Zr2FeCu3 (R-3m)

Zr2FeCu3 was derived from Hf2FePt3 (R-3m; itself made from Zr2FeCo3 by substitution) by replacing Hf by Zr, then replacing Pt by Cu.

The geometry is from PBEsol (Quantum ESPRESSO, 45 Ry cutoff) under symmetry constraints. Values from the machine-learned potential PET-OMat-S and optB86b-vdW (VASP) follow a separate relaxation.

Computing times, on virtual CPUs of a shared server
Method | k-points | One run
PBEsol (Quantum ESPRESSO) | 9×9×9 | 3.1 min on 8 CPUs
optB86b-vdW (VASP) | 9×9×9 | not given
PET-OMat-S | n/a | under 1 s on 1 CPU
One run is the wall time to compute the 6-atom cell from scratch, at fixed geometry with those k-points, plus any analysis of its bands, orbitals and charges, which differs between methods.

The density of states is a broadened average over interpolated bands, and can be 20% or more from the value at the Fermi level itself. The properties listed below are for a state without spin. A further run found that under PBEsol a magnetic state lies lower, so the missing moment comes from the set-up and isn't that functional's prediction.

{"space_group": "R-3m (No. 166, hexagonal axes)", "abc_angstrom": [4.867, 4.867, 12.402], "angles": [90, 90, 120], "sites": [["Fe", "3b", 0, 0, 0.5], ["Zr", "6c", 0, 0, 0.1292], ["Cu", "9e", 0, 0.5, 0]]}

Property | PBEsol | PET-OMat-S | optB86b-vdW
Formation energy (eV/atom) | −0.119 | −0.091 | n/a
Volume per atom (Å³) | 14.13 | 14.79 | 14.47
Bulk modulus (GPa) | n/a | 123 | n/a
Density of states at E_F (states/eV per atom) | 0.89 | n/a | 0.93

It has no band gap in PBEsol, and the states at the Fermi level are mainly Zr d and Fe d.

At 0 K, PET-OMat-S finds no imaginary vibration in a supercell of 48 atoms.